Relaxed structures: SrAl2S4

In SrAl2S4, a fraction x of the Al atoms was replaced by Ga. Every composition used one cell of 7 atoms with 2 of these sites, and the atoms and the lattice relaxed.

SrAl2S4 (I422), relaxed in optB88-vdW (CP2K):
{"group": "I422", "cell": {"a": 7.466, "c": 5.906}, "sites": [["Al", "4c", 0, 0.5, 0], ["S", "8j", 0.1629, 0.3371, 0.75], ["Sr", "2a", 0, 0, 0]]}

SrAlGaS4 (I222), relaxed in PBEsol (our DFT code):
{"group": "I222", "cell": {"a": 5.898, "b": 7.316, "c": 7.394}, "sites": [["Al", "2c", 0, 0, 0.5], ["Ga", "2d", 0, 0.5, 0], ["S", "8k", 0.2472, 0.168, 0.6657], ["Sr", "2a", 0, 0, 0]]}

SrAlGaS4 (I222), relaxed in r2SCAN (our DFT code):
{"group": "I222", "cell": {"a": 5.931, "b": 7.44, "c": 7.519}, "sites": [["Al", "2c", 0, 0, 0.5], ["Ga", "2d", 0, 0.5, 0], ["S", "8k", 0.2469, 0.1641, 0.6618], ["Sr", "2a", 0, 0, 0]]}

SrAlGaS4 (I222), relaxed in optB88-vdW (CP2K):
{"group": "I222", "cell": {"a": 5.968, "b": 7.399, "c": 7.506}, "sites": [["Al", "2c", 0, 0, 0.5], ["Ga", "2d", 0, 0.5, 0], ["S", "8k", 0.2439, 0.1671, 0.6637], ["Sr", "2a", 0, 0, 0]]}

SrGa2S4 (I422), relaxed in LDA (GPAW):
{"group": "I422", "cell": {"a": 7.24, "c": 5.911}, "sites": [["Ga", "4c", 0, 0.5, 0], ["S", "8j", 0.1709, 0.3291, 0.75], ["Sr", "2a", 0, 0, 0]]}

SrGa2S4 (I422), relaxed in optB88-vdW (CP2K):
{"group": "I422", "cell": {"a": 7.438, "c": 6.039}, "sites": [["Ga", "4c", 0, 0.5, 0], ["S", "8j", 0.1677, 0.3323, 0.75], ["Sr", "2a", 0, 0, 0]]}
